Relaxed structures: Al4PAs3

Biaxial strain was applied to Al4PAs3 in the (001) plane. Positive strain is tensile. The atoms and the rest of the lattice relaxed, so that the only stress is the imposed one.

Al4PAs3 (Pmm2), relaxed in LAK (VASP):
{"group": "Pmm2", "cell": {"a": 4.011, "b": 8.023, "c": 5.67}, "sites": [["Al", "1c", 0.5, 0, 0.4959], ["Al", "1d", 0.5, 0.5, 0.5129], ["Al", "2g", 0, 0.2571, 0.9955], ["As", "1a", 0, 0, 0.7503], ["As", "2h", 0.5, 0.254, 0.2501], ["P", "1b", 0, 0.5, 0.7498]]}

Al4PAs3 (Pmm2), +1% biaxial strain in the (001) plane, relaxed in LAK (VASP):
{"group": "Pmm2", "cell": {"a": 4.051, "b": 8.103, "c": 5.62}, "sites": [["Al", "1c", 0.5, 0, 0.496], ["Al", "1d", 0.5, 0.5, 0.5129], ["Al", "2g", 0, 0.2571, 0.9954], ["As", "1a", 0, 0, 0.7503], ["As", "2h", 0.5, 0.254, 0.2501], ["P", "1b", 0, 0.5, 0.7498]]}

Al4PAs3 (Pmm2), +1% biaxial strain in the (001) plane, relaxed in PBE (CP2K):
{"group": "Pmm2", "cell": {"a": 4.052, "b": 8.106, "c": 5.616}, "sites": [["Al", "1c", 0.5, 0, 0.4959], ["Al", "1d", 0.5, 0.5, 0.5131], ["Al", "2g", 0, 0.2572, 0.9954], ["As", "1a", 0, 0, 0.7505], ["As", "2h", 0.5, 0.254, 0.25], ["P", "1b", 0, 0.5, 0.7496]]}

Al4PAs3 (Pmm2), +2% biaxial strain in the (001) plane, relaxed in LAK (VASP):
{"group": "Pmm2", "cell": {"a": 4.091, "b": 8.183, "c": 5.57}, "sites": [["Al", "1c", 0.5, 0, 0.496], ["Al", "1d", 0.5, 0.5, 0.513], ["Al", "2g", 0, 0.2572, 0.9954], ["As", "1a", 0, 0, 0.7503], ["As", "2h", 0.5, 0.2539, 0.2501], ["P", "1b", 0, 0.5, 0.7499]]}

Al4PAs3 (Pmm2), +2% biaxial strain in the (001) plane, relaxed in PBE (CP2K):
{"group": "Pmm2", "cell": {"a": 4.093, "b": 8.186, "c": 5.561}, "sites": [["Al", "1c", 0.5, 0, 0.496], ["Al", "1d", 0.5, 0.5, 0.5131], ["Al", "2g", 0, 0.2572, 0.9953], ["As", "1a", 0, 0, 0.7506], ["As", "2h", 0.5, 0.254, 0.25], ["P", "1b", 0, 0.5, 0.7496]]}

Al4PAs3 (Pmm2), +3% biaxial strain in the (001) plane, relaxed in LAK (VASP):
{"group": "Pmm2", "cell": {"a": 4.131, "b": 8.264, "c": 5.518}, "sites": [["Al", "1c", 0.5, 0, 0.496], ["Al", "1d", 0.5, 0.5, 0.513], ["Al", "2g", 0, 0.2573, 0.9953], ["As", "1a", 0, 0, 0.7503], ["As", "2h", 0.5, 0.2539, 0.25], ["P", "1b", 0, 0.5, 0.75]]}

Al4PAs3 (Pmm2), +3% biaxial strain in the (001) plane, relaxed in PBE (CP2K):
{"group": "Pmm2", "cell": {"a": 4.133, "b": 8.266, "c": 5.504}, "sites": [["Al", "1c", 0.5, 0, 0.4961], ["Al", "1d", 0.5, 0.5, 0.5131], ["Al", "2g", 0, 0.2573, 0.9953], ["As", "1a", 0, 0, 0.7506], ["As", "2h", 0.5, 0.2539, 0.25], ["P", "1b", 0, 0.5, 0.7495]]}

Al4PAs3 (Pmm2), +3% biaxial strain in the (001) plane, other dimensions held, relaxed in LAK (VASP):
{"group": "Pmm2", "cell": {"a": 4.131, "b": 8.264, "c": 5.67}, "sites": [["Al", "1c", 0.5, 0, 0.496], ["Al", "1d", 0.5, 0.5, 0.5127], ["Al", "2g", 0, 0.2573, 0.9955], ["As", "1a", 0, 0, 0.75], ["As", "2h", 0.5, 0.2539, 0.25], ["P", "1b", 0, 0.5, 0.7503]]}

Al4PAs3 (Pmm2), +3% biaxial strain in the (001) plane, other dimensions held, relaxed in PBE (CP2K):
{"group": "Pmm2", "cell": {"a": 4.133, "b": 8.266, "c": 5.671}, "sites": [["Al", "1c", 0.5, 0, 0.4961], ["Al", "1d", 0.5, 0.5, 0.5127], ["Al", "2g", 0, 0.2573, 0.9955], ["As", "1a", 0, 0, 0.7503], ["As", "2h", 0.5, 0.2539, 0.25], ["P", "1b", 0, 0.5, 0.7499]]}
